Crystal record: Ta2CoIr3 (R-3m)

This crystal was modelled from NbCo2 (Fd-3m) by replacing 75% of the Co by Ir in an ordered pattern, then replacing Nb by Ta.

We optimised the atoms and lattice with plane-wave PBEsol in our DFT code, keeping the symmetry. We then ran PBEsol+SOC (VASP) on the result. For comparison we relaxed it with the hybrid HSE06 (our DFT code) and the machine-learned potential SevenNet-0.

Computing times, on virtual CPUs of a shared AMD EPYC server
Method | k-points | One run
PBEsol (our DFT code) | 8×8×8 | 49 s on 1 CPU
PBEsol+SOC (VASP) | 8×8×8 | not given
r2SCAN (our DFT code) | 8×8×8 | 27 s on 1 CPU
MS-PBEl (VASP) | 8×8×8 | not given
HSE06 (our DFT code) | 7×7×7 | 49 s on 4 CPUs
SevenNet-0 | n/a | under 1 s on 1 CPU
PBEsol+DMFT (w2dynamics) | 10×10×10 | not given
One run is the wall time to compute the 6-atom cell from scratch, at fixed geometry with those k-points, plus any analysis of its bands, orbitals and charges, which differs between methods. DMFT's k-points and times are for primitive cells, which can have fewer atoms, and one run covers its bands and all the iterations of its loop.

A machine-learned potential finds that this structure, once disturbed, distorts and gains at least 114 meV per atom. The properties listed below are for a state with no moment on Co. HSE06 tends to make a metal's bands too wide and its moments too large, so a GGA is often nearer to measurement. The density of states is a broadened average over interpolated bands, and can be 20% or more from the value at the Fermi level itself.

Property | PBEsol | HSE06 | PBEsol+SOC | SevenNet-0
Formation energy (eV/atom) | −0.294 | −0.220 | n/a | −0.420
Volume per atom (Å³) | 14.78 | 14.84 | n/a | 15.00
Bulk modulus (GPa) | 313 | n/a | n/a | 282
Density of states at E_F (states/eV per atom) | 1.29 | 0.94 | 1.16 | n/a
Shear modulus (GPa) | 138 | n/a | n/a | 61
Debye temperature from elasticity (K) | 369 | n/a | n/a | 248
Highest phonon at Γ (cm⁻¹) | 342 | 319 | n/a | 305

It has no band gap in PBEsol, and the states at the Fermi level are mainly Ir d, Ta d and Co d. It has none in HSE06 either. Dynamical mean-field theory (PBEsol+DMFT in w2dynamics; U = 7.3 eV and J = 0.88 eV on Co d) describes the paramagnet at 600 K. Such results depend on U and J. The paramagnet is a Fermi liquid. It has a mass enhancement of 1.2 and no large unscreened d moment.

At 0 K, PBEsol finds it unstable, with imaginary vibration at the zone centre (down to 110i cm⁻¹).

{"space_group": "R-3m (No. 166, hexagonal axes)", "abc_angstrom": [5.114, 5.114, 11.745], "angles": [90, 90, 120], "sites": [["Co", "3a", 0, 0, 0], ["Ir", "9d", 0, 0.5, 0.5], ["Ta", "6c", 0, 0, 0.3734]]}